Relaxed structures: MnPt2CoB2

Biaxial strain was applied to MnPt2CoB2 in the (001) plane. Positive strain is tensile. Indices refer to the conventional cell of the ordered crystal (Cm). The atoms and the rest of the lattice relaxed, so that the only stress is the imposed one.

MnPt2CoB2 (Cm), +1.2% biaxial strain in the (001) plane, spin-polarized, relaxed in PBEsol (VASP):
{"group": "Cm", "cell": {"a": 7.412, "b": 4.567, "c": 5.284, "beta": 134.09}, "sites": [["B", "4b", 0.0093, 0.2119, 0.0171], ["Co", "2a", 0.3416, 0, 0.1309], ["Mn", "2a", 0.168, 0, 0.5066], ["Pt", "2a", 0.1459, 0.5, 0.8297], ["Pt", "2a", 0.3259, 0.5, 0.4986]]}

MnPt2CoB2 (Cm), +2.4% biaxial strain in the (001) plane, spin-polarized, relaxed in PBEsol (VASP):
{"group": "Cm", "cell": {"a": 7.304, "b": 4.622, "c": 5.283, "beta": 133.37}, "sites": [["B", "4b", 0.4884, 0.2892, 0.9825], ["Co", "2a", 0.1653, 0.5, 0.87], ["Mn", "2a", 0.3292, 0.5, 0.4918], ["Pt", "2a", 0.1782, 0, 0.5057], ["Pt", "2a", 0.3505, 0, 0.1674]]}

MnPt2CoB2 (Cm), +3.6% biaxial strain in the (001) plane, spin-polarized, relaxed in PBEsol (VASP):
{"group": "Cm", "cell": {"a": 7.216, "b": 4.676, "c": 5.287, "beta": 132.7}, "sites": [["B", "4b", 0.013, 0.2102, 0.0172], ["Co", "2a", 0.3298, 0, 0.1289], ["Mn", "2a", 0.1728, 0, 0.5085], ["Pt", "2a", 0.1527, 0.5, 0.8365], ["Pt", "2a", 0.3186, 0.5, 0.4916]]}

MnPt2CoB2 (Cm), +3.6% biaxial strain in the (001) plane, other dimensions held, spin-polarized, relaxed in PBEsol (VASP):
{"group": "Cm", "cell": {"a": 7.541, "b": 4.676, "c": 5.394, "beta": 133.92}, "sites": [["B", "4b", 0.4927, 0.292, 0.987], ["Co", "2a", 0.1535, 0.5, 0.8799], ["Mn", "2a", 0.336, 0.5, 0.5001], ["Pt", "2a", 0.1706, 0, 0.4883], ["Pt", "2a", 0.3546, 0, 0.1577]]}
